Relaxed structures: NiB2O4

The amount of Br in NiB2O4 was varied, by putting it in place of one O atom (site 1 of 2) in cells of 56, 28 and 14 atoms. In each cell the atoms and the lattice relaxed.

NiB2O4 (C2/c), spin-polarized, not the ground state, relaxed in r2SCAN:
{"group": "C2/c", "cell": {"a": 9.252, "b": 5.51, "c": 4.418, "beta": 108.35}, "sites": [["B", "8f", 0.1846, 0.3923, 0.8708], ["Ni", "4e", 0, 0.1508, 0.25], ["O", "8f", 0.1367, 0.4088, 0.5283], ["O", "8f", 0.1444, 0.1494, 0.9813]]}

NiB2O4 (C2/c), spin-polarized, not the ground state, relaxed in PBEsol:
{"group": "C2/c", "cell": {"a": 9.237, "b": 5.484, "c": 4.409, "beta": 108.36}, "sites": [["B", "8f", 0.1836, 0.3923, 0.8681], ["Ni", "4e", 0, 0.1469, 0.25], ["O", "8f", 0.1354, 0.4068, 0.5245], ["O", "8f", 0.1446, 0.1485, 0.9825]]}

Br substituting for O (site 1 of 2) in NiB2O4 (C2/c), 6.25% Br, spin-polarized, not the ground state, relaxed in r2SCAN:
28
Lattice="-0.0313 -5.679 0.004 -3.3468 2.83 -4.0587 6.9521 -2.8373 -4.607" pbc="T T T"
Ni 3.487 -0.791 -7.649
O 4.485 -4.804 -6.774
O 1.048 -3.05 -6.676
O 4.398 -2.309 -6.599
O 0.674 -0.847 -6.005
B 0.282 -2.244 -5.751
B 4.696 -1.952 -5.293
Ni 2.122 -5.641 -5.239
O 3.881 -6.544 -4.827
B -1.328 0.639 -4.657
O 5.707 -5.079 -4.596
O 5.798 -2.216 -4.553
Br 2.919 -3.557 -4.534
O 0.266 -2.448 -4.312
O -1.833 1.994 -4.214
O -1.996 -0.5 -4.056
O 0.01 0.832 -4.03
B 4.693 -5.776 -3.938
B -0.446 -3.493 -3.597
Ni 1.025 -0.805 -3.239
B -1.957 -0.66 -2.632
B 2.696 -3.457 -2.49
O 2.173 -4.828 -2.194
O -0.475 -3.339 -2.14
O 2.042 -2.289 -2.063
O -0.578 -0.897 -2.006
B -1.154 -2.202 -1.532
Ni 0.479 -4.83 -1.067

Br substituting for O (site 1 of 2) in NiB2O4 (C2/c), 6.25% Br, spin-polarized, not the ground state, relaxed in PBEsol:
28
Lattice="-0.111 -5.5535 0.0587 -3.3003 2.7592 -4.1473 6.68 -2.6312 -4.4685" pbc="T T T"
Ni 3.177 -0.508 -7.53
O 4.187 -4.529 -6.64
O 1.016 -3.159 -6.574
O 4.067 -2.057 -6.542
O 0.64 -0.864 -6.087
B 0.252 -2.248 -5.767
Ni 1.771 -5.262 -5.22
B 4.2 -1.759 -5.2
O 3.42 -6.185 -4.666
B -1.353 0.64 -4.707
O 5.426 -4.823 -4.451
Br 2.797 -3.338 -4.451
O 5.269 -7.298 -4.313
O 0.186 -2.346 -4.301
O -1.93 -3.571 -4.184
O -1.991 -0.502 -4.092
O 0.035 0.815 -4.11
B 4.631 -5.861 -3.807
B -0.519 -3.381 -3.579
Ni 0.979 -0.766 -3.211
B -1.983 -0.615 -2.662
B 2.608 -3.383 -2.446
O 2.078 -4.757 -2.163
O -0.513 -3.262 -2.124
O 1.956 -2.21 -2.009
O -0.621 -0.802 -1.96
B -1.189 -2.138 -1.47
Ni 0.377 -4.713 -1.005

Br substituting for O (site 1 of 2) in NiB2O4 (C2/c), 12.5% Br, spin-polarized, not the ground state, relaxed in r2SCAN:
14
Lattice="-1.407 -0.0741 4.6182 4.8137 -1.8947 0.0951 6.1568 4.1679 0.4508" pbc="T T T"
B 3.14 -0.193 0.373
Br 6.363 1.515 0.601
O 9.214 2.451 0.766
O 3.331 0.227 1.738
Ni 5.108 3.22 2.124
O 6.208 -0.236 2.75
B 6.939 0.998 2.726
B 2.679 0.968 2.803
O 3.409 2.399 2.83
Ni 4.341 -0.847 3.179
O 6.556 2.274 3.216
O 2.722 0.151 3.993
O 0.311 -0.154 4.44
B 6.626 2.621 4.611

Br substituting for O (site 1 of 2) in NiB2O4 (C2/c), 12.5% Br, spin-polarized, not the ground state, relaxed in PBEsol:
14
Lattice="-1.3609 -0.0682 4.6093 4.7221 -1.8347 0.1135 6.1341 4.2747 0.5114" pbc="T T T"
B 3.114 -0.168 0.37
Br 6.249 1.702 0.713
O 9.14 2.589 0.848
O 3.308 0.263 1.733
Ni 5.094 3.335 2.208
O 6.117 -0.12 2.813
B 2.698 1.028 2.812
B 6.848 1.124 2.76
O 3.414 2.432 2.834
Ni 4.303 -0.81 3.137
O 6.496 2.39 3.308
O 2.764 0.185 3.994
O 0.336 -0.106 4.419
B 6.585 2.759 4.694
